Computed properties of Co2Pd3Fe4 (C2/m)

Co2Pd3Fe4 was derived from Co2Pd3Ni4 (C2/m) by replacing Ni by Fe.

PBEsol: plane-wave DFT (VASP), gave the structure
PET-OMat-S: machine-learned potential, relaxed for itself

Computing times, on virtual CPUs of a shared Intel Xeon server
Method | k-points | One run
PBEsol (VASP) | 9×9×6 | not given
PET-OMat-S | n/a | under 1 s on 1 CPU
PBEsol+DMFT (w2dynamics) | 10×10×6 | 19 min on 16 CPUs
One run is the wall time to compute the 9-atom cell from scratch, at fixed geometry with those k-points, plus any analysis of its bands, orbitals and charges, which differs between methods. DMFT's k-points and times are for primitive cells, which can have fewer atoms, and one run covers its bands and all the iterations of its loop.

The density of states is a broadened average over interpolated bands, and can be 20% or more from the value at the Fermi level itself. The spins were started parallel, and another order may lie lower.

data_Co2Pd3Fe4
_symmetry_space_group_name_H-M 'C2/m'
_symmetry_Int_Tables_number 12
_cell_length_a 11.011
_cell_length_b 3.617
_cell_length_c 5.898
_cell_angle_alpha 90
_cell_angle_beta 107.91
_cell_angle_gamma 90
loop_
_atom_site_label
_atom_site_fract_x
_atom_site_fract_y
_atom_site_fract_z
Co1 0.2276 0 0.3201
Fe1 0.1198 0 0.6688
Fe2 0.6703 0 0.0065
Pd1 0 0 0
Pd2 0.5619 0 0.3409

Property | Method and value
Formation energy (eV/atom) | PBEsol gives 0.048, PET-OMat-S gives 0.024
Spin moment per atom (μB) | PBEsol gives 1.70
Volume per atom (Å³) | PBEsol gives 12.42, PET-OMat-S gives 13.05
Bulk modulus (GPa) | PET-OMat-S gives 139
Density of states at E_F (states/eV per atom) | PBEsol gives 0.94

It has no band gap in PBEsol, and the states at the Fermi level are mainly Fe d and Co d. Dynamical mean-field theory (PBEsol+DMFT in w2dynamics; U = 7.3 eV and J = 0.88 eV on Co d; U = 6.6 eV and J = 0.82 eV on Fe d; U = 5.1 eV and J = 0.7 eV on Pd d) describes the paramagnet at 600 K. Such results depend on U and J. The paramagnet is a bad metal, in which d electrons of Fe scatter too strongly to form quasiparticles, so it has no mass enhancement. It has unscreened d moments of up to 2.4 μB.

At 0 K, PET-OMat-S finds no imaginary vibration in a supercell of 72 atoms. In PBEsol it is unstable against its elements.